Relaxed structures: Ni

In pure Ni, one Ni atom in 36 was replaced by Si, Ga or Sn. All runs used one cell of 36 atoms, in which the atoms and the lattice relaxed.

Si substituting for Ni in Ni (P63/mmc), 1 in 36, spin-polarized, relaxed in r2SCAN:
{"group": "P-6m2", "cell": {"a": 7.335, "c": 8.123}, "sites": [["Ni", "1b", 0, 0, 0.5], ["Ni", "1c", "1/3", "2/3", 0], ["Ni", "1d", "1/3", "2/3", 0.5], ["Ni", "1e", "2/3", "1/3", 0], ["Ni", "1f", "2/3", "1/3", 0.5], ["Ni", "6l", 0.3311, 0.0015, 0], ["Ni", "6m", 0.0003, 0.3332, 0.5], ["Ni", "6n", 0.1111, 0.2222, 0.248], ["Ni", "6n", 0.112, 0.556, 0.2496], ["Ni", "6n", 0.4464, 0.2232, 0.251], ["Si", "1a", 0, 0, 0]]}

Si substituting for Ni in Ni (P63/mmc), 1 in 36, spin-polarized, relaxed in PBEsol:
{"group": "P-6m2", "cell": {"a": 7.336, "c": 8.035}, "sites": [["Ni", "1b", 0, 0, 0.5], ["Ni", "1c", "1/3", "2/3", 0], ["Ni", "1d", "1/3", "2/3", 0.5], ["Ni", "1e", "2/3", "1/3", 0], ["Ni", "1f", "2/3", "1/3", 0.5], ["Ni", "6l", 0.332, 0.0012, 0], ["Ni", "6m", 0.0003, 0.3333, 0.5], ["Ni", "6n", 0.111, 0.2221, 0.2484], ["Ni", "6n", 0.1112, 0.5556, 0.2498], ["Ni", "6n", 0.4454, 0.2227, 0.2509], ["Si", "1a", 0, 0, 0]]}

Ga substituting for Ni in Ni (P63/mmc), 1 in 36, spin-polarized, relaxed in r2SCAN:
{"group": "P-6m2", "cell": {"a": 7.352, "c": 8.137}, "sites": [["Ga", "1a", 0, 0, 0], ["Ni", "1b", 0, 0, 0.5], ["Ni", "1c", "1/3", "2/3", 0], ["Ni", "1d", "1/3", "2/3", 0.5], ["Ni", "1e", "2/3", "1/3", 0], ["Ni", "1f", "2/3", "1/3", 0.5], ["Ni", "6l", 0.3347, 0.0005, 0], ["Ni", "6m", 0.3333, 0, 0.5], ["Ni", "6n", 0.1115, 0.5557, 0.2499], ["Ni", "6n", 0.1126, 0.2251, 0.2513], ["Ni", "6n", 0.4457, 0.2228, 0.2506]]}

Ga substituting for Ni in Ni (P63/mmc), 1 in 36, spin-polarized, relaxed in PBEsol:
{"group": "P-6m2", "cell": {"a": 7.353, "c": 8.053}, "sites": [["Ga", "1a", 0, 0, 0], ["Ni", "1b", 0, 0, 0.5], ["Ni", "1c", "1/3", "2/3", 0], ["Ni", "1d", "1/3", "2/3", 0.5], ["Ni", "1e", "2/3", "1/3", 0], ["Ni", "1f", "2/3", "1/3", 0.5], ["Ni", "6l", 0.335, 0.0005, 0], ["Ni", "6m", 0.3339, 0.0004, 0.5], ["Ni", "6n", 0.1112, 0.5556, 0.2502], ["Ni", "6n", 0.1123, 0.2247, 0.2519], ["Ni", "6n", 0.4448, 0.2224, 0.2502]]}

Sn substituting for Ni in Ni (P63/mmc), 1 in 36, spin-polarized, relaxed in r2SCAN:
{"group": "P-6m2", "cell": {"a": 7.391, "c": 8.194}, "sites": [["Ni", "1b", 0, 0, 0.5], ["Ni", "1c", "1/3", "2/3", 0], ["Ni", "1d", "1/3", "2/3", 0.5], ["Ni", "1e", "2/3", "1/3", 0], ["Ni", "1f", "2/3", "1/3", 0.5], ["Ni", "6l", 0.0002, 0.341, 0], ["Ni", "6m", 0.3346, 0.001, 0.5], ["Ni", "6n", 0.1111, 0.5556, 0.251], ["Ni", "6n", 0.1152, 0.2304, 0.2573], ["Ni", "6n", 0.4452, 0.2226, 0.2504], ["Sn", "1a", 0, 0, 0]]}

Sn substituting for Ni in Ni (P63/mmc), 1 in 36, spin-polarized, relaxed in PBEsol:
{"group": "P-6m2", "cell": {"a": 7.393, "c": 8.096}, "sites": [["Ni", "1b", 0, 0, 0.5], ["Ni", "1c", "1/3", "2/3", 0], ["Ni", "1d", "1/3", "2/3", 0.5], ["Ni", "1e", "2/3", "1/3", 0], ["Ni", "1f", "2/3", "1/3", 0.5], ["Ni", "6l", 0.3404, 0.0001, 0], ["Ni", "6m", 0.3356, 0.0017, 0.5], ["Ni", "6n", 0.1116, 0.5558, 0.2512], ["Ni", "6n", 0.1148, 0.2295, 0.2576], ["Ni", "6n", 0.445, 0.2225, 0.2501], ["Sn", "1a", 0, 0, 0]]}
